Relaxed structures: MgIrPtZn

In MgIrPtZn, one Pt atom in 8 was replaced by Pd or Ag. All runs used one cell of 32 atoms, in which the atoms and the lattice relaxed.

MgIrPtZn (F-43m), relaxed in PBEsol (our DFT code):
{"group": "F-43m", "cell": {"a": 6.093}, "sites": [["Ir", "4d", 0.25, 0.25, 0.75], ["Mg", "4a", 0, 0, 0], ["Pt", "4c", 0.25, 0.25, 0.25], ["Zn", "4b", 0, 0, 0.5]]}

MgIrPtZn (F-43m), relaxed in BEEF-vdW (VASP):
{"group": "F-43m", "cell": {"a": 6.211}, "sites": [["Ir", "4d", 0.25, 0.25, 0.75], ["Mg", "4a", 0, 0, 0], ["Pt", "4c", 0.25, 0.25, 0.25], ["Zn", "4b", 0, 0, 0.5]]}

MgIrPtZn (F-43m), relaxed in r2SCAN+D3(BJ) (our DFT code):
{"group": "F-43m", "cell": {"a": 6.077}, "sites": [["Ir", "4d", 0.25, 0.25, 0.75], ["Mg", "4a", 0, 0, 0], ["Pt", "4c", 0.25, 0.25, 0.25], ["Zn", "4b", 0, 0, 0.5]]}

MgIrPtZn (F-43m), relaxed in HSE06 (our DFT code):
{"group": "F-43m", "cell": {"a": 6.115}, "sites": [["Ir", "4d", 0.25, 0.25, 0.75], ["Mg", "4a", 0, 0, 0], ["Pt", "4c", 0.25, 0.25, 0.25], ["Zn", "4b", 0, 0, 0.5]]}

Pd substituting for Pt in MgIrPtZn (F-43m), 1 in 8, relaxed in r2SCAN (our DFT code):
{"group": "F-43m", "cell": {"a": 12.225}, "sites": [["Ir", "4c", 0.25, 0.25, 0.25], ["Ir", "4d", 0.25, 0.25, 0.75], ["Ir", "24f", 0, 0, 0.2503], ["Mg", "16e", 0.1247, 0.1247, 0.1247], ["Mg", "16e", 0.1251, 0.1251, 0.6251], ["Pd", "4a", 0, 0, 0], ["Pt", "4b", 0, 0, 0.5], ["Pt", "24g", 0, 0.25, 0.75], ["Zn", "16e", 0.1247, 0.1247, 0.8753], ["Zn", "16e", 0.1251, 0.1251, 0.3749]]}

Pd substituting for Pt in MgIrPtZn (F-43m), 1 in 8, relaxed in PBEsol (our DFT code):
{"group": "F-43m", "cell": {"a": 12.185}, "sites": [["Ir", "4c", 0.25, 0.25, 0.25], ["Ir", "4d", 0.25, 0.25, 0.75], ["Ir", "24f", 0, 0, 0.2504], ["Mg", "16e", 0.1246, 0.1246, 0.1246], ["Mg", "16e", 0.1251, 0.1251, 0.6251], ["Pd", "4a", 0, 0, 0], ["Pt", "4b", 0, 0, 0.5], ["Pt", "24g", 0, 0.25, 0.25], ["Zn", "16e", 0.1247, 0.1247, 0.8753], ["Zn", "16e", 0.1251, 0.1251, 0.3749]]}

Pd substituting for Pt in MgIrPtZn (F-43m), 1 in 8, relaxed in BEEF-vdW (VASP):
{"group": "F-43m", "cell": {"a": 12.422}, "sites": [["Ir", "4c", 0.25, 0.25, 0.25], ["Ir", "4d", 0.25, 0.25, 0.75], ["Ir", "24f", 0, 0, 0.2504], ["Mg", "16e", 0.1247, 0.1247, 0.1247], ["Mg", "16e", 0.1251, 0.1251, 0.6251], ["Pd", "4a", 0, 0, 0], ["Pt", "4b", 0, 0, 0.5], ["Pt", "24g", 0, 0.25, 0.75], ["Zn", "16e", 0.1247, 0.1247, 0.8753], ["Zn", "16e", 0.1251, 0.1251, 0.3749]]}

Pd substituting for Pt in MgIrPtZn (F-43m), 1 in 8, relaxed in r2SCAN+D3(BJ) (our DFT code):
{"group": "F-43m", "cell": {"a": 12.153}, "sites": [["Ir", "4c", 0.25, 0.25, 0.25], ["Ir", "4d", 0.25, 0.25, 0.75], ["Ir", "24f", 0, 0, 0.2503], ["Mg", "16e", 0.1247, 0.1247, 0.1247], ["Mg", "16e", 0.1251, 0.1251, 0.6251], ["Pd", "4a", 0, 0, 0], ["Pt", "4b", 0, 0, 0.5], ["Pt", "24g", 0, 0.25, 0.75], ["Zn", "16e", 0.1247, 0.1247, 0.8753], ["Zn", "16e", 0.1251, 0.1251, 0.3749]]}

Pd substituting for Pt in MgIrPtZn (F-43m), 1 in 8, relaxed in HSE06 (our DFT code):
{"group": "F-43m", "cell": {"a": 12.232}, "sites": [["Ir", "4c", 0.25, 0.25, 0.25], ["Ir", "4d", 0.25, 0.25, 0.75], ["Ir", "24f", 0, 0, 0.2506], ["Mg", "16e", 0.1246, 0.1246, 0.1246], ["Mg", "16e", 0.1251, 0.1251, 0.6251], ["Pd", "4a", 0, 0, 0], ["Pt", "4b", 0, 0, 0.5], ["Pt", "24g", 0, 0.25, 0.25], ["Zn", "16e", 0.1248, 0.1248, 0.8752], ["Zn", "16e", 0.1251, 0.1251, 0.3749]]}

Ag substituting for Pt in MgIrPtZn (F-43m), 1 in 8, relaxed in r2SCAN (our DFT code):
{"group": "F-43m", "cell": {"a": 12.249}, "sites": [["Ag", "4a", 0, 0, 0], ["Ir", "4c", 0.25, 0.25, 0.25], ["Ir", "4d", 0.25, 0.25, 0.75], ["Ir", "24f", 0, 0, 0.2496], ["Mg", "16e", 0.1248, 0.1248, 0.6248], ["Mg", "16e", 0.1264, 0.1264, 0.1264], ["Pt", "4b", 0, 0, 0.5], ["Pt", "24g", 0.0002, 0.25, 0.75], ["Zn", "16e", 0.125, 0.125, 0.375], ["Zn", "16e", 0.1262, 0.1262, 0.8738]]}

Ag substituting for Pt in MgIrPtZn (F-43m), 1 in 8, relaxed in PBEsol (our DFT code):
{"group": "F-43m", "cell": {"a": 12.209}, "sites": [["Ag", "4a", 0, 0, 0], ["Ir", "4c", 0.25, 0.25, 0.25], ["Ir", "4d", 0.25, 0.25, 0.75], ["Ir", "24f", 0, 0, 0.2497], ["Mg", "16e", 0.1249, 0.1249, 0.6249], ["Mg", "16e", 0.1262, 0.1262, 0.1262], ["Pt", "4b", 0, 0, 0.5], ["Pt", "24g", 0.0001, 0.25, 0.75], ["Zn", "16e", 0.125, 0.125, 0.375], ["Zn", "16e", 0.1261, 0.1261, 0.8739]]}

Ag substituting for Pt in MgIrPtZn (F-43m), 1 in 8, relaxed in BEEF-vdW (VASP):
{"group": "F-43m", "cell": {"a": 12.449}, "sites": [["Ag", "4a", 0, 0, 0], ["Ir", "4c", 0.25, 0.25, 0.25], ["Ir", "4d", 0.25, 0.25, 0.75], ["Ir", "24f", 0, 0, 0.2495], ["Mg", "16e", 0.1248, 0.1248, 0.6248], ["Mg", "16e", 0.1265, 0.1265, 0.1265], ["Pt", "4b", 0, 0, 0.5], ["Pt", "24g", 0.0002, 0.25, 0.75], ["Zn", "16e", 0.125, 0.125, 0.375], ["Zn", "16e", 0.1264, 0.1264, 0.8736]]}

Ag substituting for Pt in MgIrPtZn (F-43m), 1 in 8, relaxed in r2SCAN+D3(BJ) (our DFT code):
{"group": "F-43m", "cell": {"a": 12.176}, "sites": [["Ag", "4a", 0, 0, 0], ["Ir", "4c", 0.25, 0.25, 0.25], ["Ir", "4d", 0.25, 0.25, 0.75], ["Ir", "24f", 0, 0, 0.2496], ["Mg", "16e", 0.1249, 0.1249, 0.6249], ["Mg", "16e", 0.1263, 0.1263, 0.1263], ["Pt", "4b", 0, 0, 0.5], ["Pt", "24g", 0.0002, 0.25, 0.75], ["Zn", "16e", 0.125, 0.125, 0.375], ["Zn", "16e", 0.1261, 0.1261, 0.8739]]}

Ag substituting for Pt in MgIrPtZn (F-43m), 1 in 8, relaxed in HSE06 (our DFT code):
{"group": "F-43m", "cell": {"a": 12.259}, "sites": [["Ag", "4a", 0, 0, 0], ["Ir", "4c", 0.25, 0.25, 0.25], ["Ir", "4d", 0.25, 0.25, 0.75], ["Ir", "24f", 0, 0, 0.2497], ["Mg", "16e", 0.1248, 0.1248, 0.6248], ["Mg", "16e", 0.1265, 0.1265, 0.1265], ["Pt", "4b", 0, 0, 0.5], ["Pt", "24g", 0.0001, 0.25, 0.75], ["Zn", "16e", 0.125, 0.125, 0.375], ["Zn", "16e", 0.1264, 0.1264, 0.8736]]}
